Relaxed structures: Ag2HgGeSe2Te2

In Ag2HgGeSe2Te2, every Hg atom was replaced by Mg, Cu, Zn or Cd. Each began in the structure of Ag2HgGeSe2Te2, and the atoms and the lattice relaxed within its symmetry.

Ag2HgGeSe2Te2 (P1), relaxed in PBEsol (VASP):
16
Lattice="6.6956 -3.1071 -0.0708 3.9422 2.9914 5.5478 -2.6841 -6.1756 5.7392" pbc="T T T"
Ge 2.643 -0.153 1.301
Se 0.826 -1.471 2.229
Ag 5.431 -3.099 2.516
Se 3.351 -4.388 3.281
Ag 1.316 -3.221 4.36
Te 6.246 -1.956 4.817
Te -0.905 -4.781 4.99
Hg 3.605 -5.531 5.493
Hg 4.375 -0.518 6.097
Te 2.006 -7.724 6.209
Te 1.834 -1.692 6.593
Ag 6.434 -3.159 7.229
Se 4.524 -4.734 7.846
Ge 2.588 -3.43 8.415
Se 0.647 -4.852 8.959
Ag 5.39 -6.398 9.663

Ag2ZnGeSe2Te2 (P1), relaxed in PBEsol (VASP):
16
Lattice="6.7467 -2.9794 -0.0252 4.0908 3.0441 5.3818 -2.6878 -5.9764 5.3427" pbc="T T T"
Ge 2.627 -0.146 1.365
Se 0.748 -1.589 1.906
Ag 5.494 -3.12 2.631
Se 3.382 1.35 3.281
Se 3.489 -4.485 3.384
Ag 1.46 -3.063 4.013
Te 6.16 -1.534 4.676
Te -0.805 -4.43 4.772
Zn 4.227 -0.023 5.345
Zn 3.824 -5.665 5.376
Te 2.043 -7.469 5.944
Te 2.073 -1.424 6.128
Ag 6.703 -2.896 6.906
Se 4.688 -4.442 7.286
Ge 2.754 -3.15 8.032
Ag 5.491 -5.973 9.188
